Crystal record: Ba3MoSe6 (C2/m)

This crystal was derived from Ba3MoO6 (C2/m) by replacing O by Se.

The geometry is from PBEsol (our DFT code, 420 eV cutoff) under symmetry constraints. Single-point runs followed with MGGAC (VASP). Values from the machine-learned potential PET-OMAD-S follow a separate relaxation.

Computing times, on virtual CPUs of a shared AMD EPYC server
Method | k-points | One run
PBEsol (our DFT code) | 6×6×5 | 88 s on 1 CPU
MGGAC (VASP) | 6×6×5 | not given
PET-OMAD-S | n/a | under 1 s on 1 CPU
One run is the wall time to compute the 10-atom cell from scratch, at fixed geometry with those k-points, plus any analysis of its bands, orbitals and charges, which differs between methods.

The cell's proportions changed by 24% as it relaxed. A machine-learned potential finds that this structure, once disturbed, distorts and gains at least 97 meV per atom. MGGAC is a meta-GGA whose exchange comes from a model hole and depends on the kinetic energy density alone. The density of states is a broadened average over interpolated bands, and can be 20% or more from the value at the Fermi level itself.

{"space_group": "C2/m (No. 12)", "abc_angstrom": [12.352, 6.645, 8.325], "angles": [90, 120.5, 90], "sites": [["Se", "4i", 0.2894, 0, 0.1917], ["Se", "8j", 0.0779, 0.249, 0.3581], ["Mo", "2d", 0, 0.5, 0.5], ["Ba", "2a", 0, 0, 0], ["Ba", "4i", 0.2128, 0, 0.7335]]}

At 0 K, PBEsol finds it unstable against strain.

Property | Method and value
Formation energy (eV/atom) | PBEsol gives −1.169
Volume per atom (Å³) | PBEsol gives 29.44, PET-OMAD-S gives 30.13
Density of states at E_F (states/eV per atom) | PBEsol gives 0.39, MGGAC gives 0.29
Highest phonon at Γ (cm⁻¹) | PBEsol gives 225, PET-OMAD-S gives 226

It has no band gap in PBEsol, and the states at the Fermi level are mainly Se p and Mo d. r2SCAN in the program VASP has no result, as it relaxes the crystal to another structure.